Relaxed structures: BaPt2S3

In BaPt2S3, one Ba atom in 4 was replaced by Ca, Sr or Y. All runs used one cell of 24 atoms, in which the atoms and the lattice relaxed.

Ca substituting for Ba in BaPt2S3 (P41212), 1 in 4, relaxed in PBE (VASP):
24
Lattice="6.8831 -0.067 0.0059 -0.067 6.8831 -0.0059 0.0107 -0.0107 12.2622" pbc="T T T"
S 1.643 1.643 0
Ca 4.971 4.971 0
S 0.902 5.084 0.091
Pt 1.666 3.376 1.515
Pt 1.612 6.812 1.529
Ba 5.663 1.342 3.004
S 2.364 1.663 2.972
S 5.098 4.65 3
S 1.68 5.094 3.053
Pt 3.4 5.113 4.573
Pt 6.831 5.081 4.564
Ba 2.165 2.155 6.131
S 5.12 5.11 6.131
S 1.671 5.62 6.083
S 5.63 1.66 6.179
Pt 5.124 3.389 7.689
Pt 5.092 6.82 7.698
S 5.105 1.67 9.21
S 1.674 2.353 9.29
S 4.661 5.087 9.262
Ba 1.353 5.652 9.258
Pt 6.823 1.601 10.734
Pt 3.387 1.655 10.747
S 5.094 0.891 12.171

Sr substituting for Ba in BaPt2S3 (P41212), 1 in 4, relaxed in PBE (VASP):
24
Lattice="6.8642 -0.0633 0.0117 -0.0633 6.8642 -0.0117 0.0211 -0.0211 12.3523" pbc="T T T"
S 1.662 1.662 0
Sr 4.71 4.71 0
S 0.964 5.088 0.08
Pt 1.694 3.387 1.528
Pt 1.639 6.813 1.534
S 2.355 1.677 3.004
Ba 5.643 1.223 3.06
S 5.11 4.558 3.085
S 1.701 5.101 3.076
Pt -0.026 5.14 4.602
Pt 3.412 5.109 4.619
S 1.688 5.672 6.116
S 5.693 1.667 6.236
Ba 2.183 2.162 6.176
S 5.127 5.106 6.176
Pt 5.13 3.391 7.733
Pt 5.162 -0.047 7.751
S 5.122 1.679 9.276
S 1.698 2.334 9.349
S 4.579 5.089 9.267
Ba 1.244 5.622 9.293
Pt 6.834 1.617 10.818
Pt 3.408 1.673 10.824
S 5.109 0.943 12.272

Y substituting for Ba in BaPt2S3 (P41212), 1 in 4, relaxed in PBE (VASP):
24
Lattice="6.9303 -0.049 0.0269 -0.049 6.9303 -0.0269 0.048 -0.048 12.2212" pbc="T T T"
S 1.611 1.611 0
S 0.987 5.09 0.023
Y 5.308 5.308 0
Pt 1.642 3.364 1.497
Pt 1.598 6.827 1.504
S 5.153 4.958 2.858
S 2.307 1.645 2.963
Ba 5.687 1.626 3.028
S 1.696 5.1 3.022
Pt 3.438 5.129 4.518
Pt 6.878 5.096 4.532
Ba 2.129 2.081 6.111
S 5.154 5.106 6.111
S 1.687 5.394 6.056
S 5.442 1.639 6.165
Pt 5.177 3.39 7.703
Pt 5.143 6.83 7.689
S 5.148 1.648 9.199
Ba 1.674 5.639 9.193
S 1.693 2.259 9.259
S 5.006 5.105 9.364
Pt 3.412 1.594 10.725
Pt 6.875 1.55 10.717
S 5.138 0.939 12.198
